Relaxed structures: BaGa2Al4

In BaGa2Al4, every Ba atom was replaced by Sr or La. Each began in the structure of BaGa2Al4, and the atoms and the lattice relaxed within its symmetry.

BaGa2Al4 (Cmmm), relaxed in PBEsol (our DFT code) (doubtful: the k-mesh, or the interpolation on it, may be too coarse):
{"group": "Cmmm", "cell": {"a": 4.447, "b": 14.761, "c": 4.384}, "sites": [["Al", "4i", 0, 0.3066, 0], ["Al", "4j", 0, 0.1896, 0.5], ["Ba", "2a", 0, 0, 0], ["Ga", "4j", 0, 0.4072, 0.5]]}

BaGa2Al4 (Cmmm), relaxed in LDA (GPAW) (doubtful: the k-mesh, or the interpolation on it, may be too coarse):
{"group": "Cmmm", "cell": {"a": 4.421, "b": 14.674, "c": 4.357}, "sites": [["Al", "4i", 0, 0.3062, 0], ["Al", "4j", 0, 0.1897, 0.5], ["Ba", "2a", 0, 0, 0], ["Ga", "4j", 0, 0.4078, 0.5]]}

BaGa2Al4 (Cmmm), relaxed in r2SCAN+SOC (our DFT code) (doubtful: the k-mesh, or the interpolation on it, may be too coarse):
{"group": "Cmmm", "cell": {"a": 4.468, "b": 14.931, "c": 4.42}, "sites": [["Al", "4i", 0, 0.3049, 0], ["Al", "4j", 0, 0.1918, 0.5], ["Ba", "2a", 0, 0, 0], ["Ga", "4j", 0, 0.402, 0.5]]}

BaGa2Al4 (Cmmm), relaxed in HSE06 (our DFT code) (doubtful: the k-mesh, or the interpolation on it, may be too coarse):
{"group": "Cmmm", "cell": {"a": 4.595, "b": 14.905, "c": 4.33}, "sites": [["Al", "4i", 0, 0.3046, 0], ["Al", "4j", 0, 0.1888, 0.5], ["Ba", "2a", 0, 0, 0], ["Ga", "4j", 0, 0.4054, 0.5]]}

SrGa2Al4 (Cmmm), relaxed in PBEsol (our DFT code) (doubtful: the k-mesh, or the interpolation on it, may be too coarse):
{"group": "Cmmm", "cell": {"a": 4.343, "b": 15.14, "c": 4.154}, "sites": [["Al", "4i", 0, 0.3085, 0], ["Al", "4j", 0, 0.1847, 0.5], ["Ga", "4j", 0, 0.4151, 0.5], ["Sr", "2a", 0, 0, 0]]}

SrGa2Al4 (Cmmm), relaxed in LDA (GPAW) (doubtful: the k-mesh, or the interpolation on it, may be too coarse):
{"group": "Cmmm", "cell": {"a": 4.311, "b": 15.052, "c": 4.123}, "sites": [["Al", "4i", 0, 0.3082, 0], ["Al", "4j", 0, 0.1847, 0.5], ["Ga", "4j", 0, 0.4155, 0.5], ["Sr", "2a", 0, 0, 0]]}

SrGa2Al4 (Cmmm), relaxed in r2SCAN+SOC (our DFT code) (doubtful: the k-mesh, or the interpolation on it, may be too coarse):
{"group": "Cmmm", "cell": {"a": 4.364, "b": 15.161, "c": 4.173}, "sites": [["Al", "4i", 0, 0.3076, 0], ["Al", "4j", 0, 0.1857, 0.5], ["Ga", "4j", 0, 0.4136, 0.5], ["Sr", "2a", 0, 0, 0]]}

SrGa2Al4 (Cmmm), relaxed in TM (VASP) (doubtful: the k-mesh, or the interpolation on it, may be too coarse):
{"group": "Cmmm", "cell": {"a": 4.317, "b": 15.071, "c": 4.138}, "sites": [["Al", "4i", 0, 0.3084, 0], ["Al", "4j", 0, 0.1854, 0.5], ["Ga", "4j", 0, 0.4146, 0.5], ["Sr", "2a", 0, 0, 0]]}

SrGa2Al4 (Cmmm), relaxed in HSE06 (our DFT code) (doubtful: the k-mesh, or the interpolation on it, may be too coarse):
{"group": "Cmmm", "cell": {"a": 4.395, "b": 15.139, "c": 4.215}, "sites": [["Al", "4i", 0, 0.3075, 0], ["Al", "4j", 0, 0.1853, 0.5], ["Ga", "4j", 0, 0.4134, 0.5], ["Sr", "2a", 0, 0, 0]]}

LaGa2Al4 (Cmmm), relaxed in r2SCAN (our DFT code):
{"group": "Cmmm", "cell": {"a": 4.288, "b": 14.742, "c": 4.258}, "sites": [["Al", "4i", 0, 0.309, 0], ["Al", "4j", 0, 0.187, 0.5], ["Ga", "4j", 0, 0.4144, 0.5], ["La", "2a", 0, 0, 0]]}

LaGa2Al4 (Cmmm), relaxed in LDA (GPAW):
{"group": "Cmmm", "cell": {"a": 4.222, "b": 14.934, "c": 4.128}, "sites": [["Al", "4i", 0, 0.3102, 0], ["Al", "4j", 0, 0.1849, 0.5], ["Ga", "4j", 0, 0.4174, 0.5], ["La", "2a", 0, 0, 0]]}

LaGa2Al4 (Cmmm), relaxed in r2SCAN+SOC (our DFT code):
{"group": "Cmmm", "cell": {"a": 4.303, "b": 14.677, "c": 4.264}, "sites": [["Al", "4i", 0, 0.3088, 0], ["Al", "4j", 0, 0.1872, 0.5], ["Ga", "4j", 0, 0.4141, 0.5], ["La", "2a", 0, 0, 0]]}

LaGa2Al4 (Cmmm), relaxed in TM (VASP):
{"group": "Cmmm", "cell": {"a": 4.24, "b": 14.748, "c": 4.209}, "sites": [["Al", "4i", 0, 0.31, 0], ["Al", "4j", 0, 0.1867, 0.5], ["Ga", "4j", 0, 0.415, 0.5], ["La", "2a", 0, 0, 0]]}

LaGa2Al4 (Cmmm), relaxed in HSE06 (our DFT code) (doubtful: differences from other cells or methods may come from unequal k-meshes, smearings or other settings):
{"group": "Cmmm", "cell": {"a": 4.285, "b": 15.212, "c": 4.164}, "sites": [["Al", "4i", 0, 0.3097, 0], ["Al", "4j", 0, 0.1842, 0.5], ["Ga", "4j", 0, 0.4174, 0.5], ["La", "2a", 0, 0, 0]]}
